Relaxed structures: ZnS

Biaxial strain was applied to ZnS in the (001) plane. Positive strain is tensile. The atoms and the rest of the lattice relaxed, so that the only stress is the imposed one.

ZnS (F-43m), -1.2% biaxial strain in the (001) plane, relaxed in PBEsol (VASP):
{"group": "I-4m2", "cell": {"a": 3.744, "c": 5.436}, "sites": [["S", "2c", 0, 0.5, 0.25], ["Zn", "2a", 0, 0, 0]]}

ZnS (F-43m), -2.4% biaxial strain in the (001) plane, relaxed in PBEsol (VASP):
{"group": "I-4m2", "cell": {"a": 3.698, "c": 5.513}, "sites": [["S", "2c", 0, 0.5, 0.25], ["Zn", "2a", 0, 0, 0]]}

ZnS (F-43m), -3.6% biaxial strain in the (001) plane, relaxed in PBEsol (VASP):
{"group": "I-4m2", "cell": {"a": 3.653, "c": 5.588}, "sites": [["S", "2c", 0, 0.5, 0.25], ["Zn", "2a", 0, 0, 0]]}

ZnS (F-43m), -3.6% biaxial strain in the (001) plane, other dimensions held, relaxed in PBEsol (VASP):
{"group": "I-4m2", "cell": {"a": 3.653, "c": 5.359}, "sites": [["S", "2c", 0, 0.5, 0.25], ["Zn", "2a", 0, 0, 0]]}
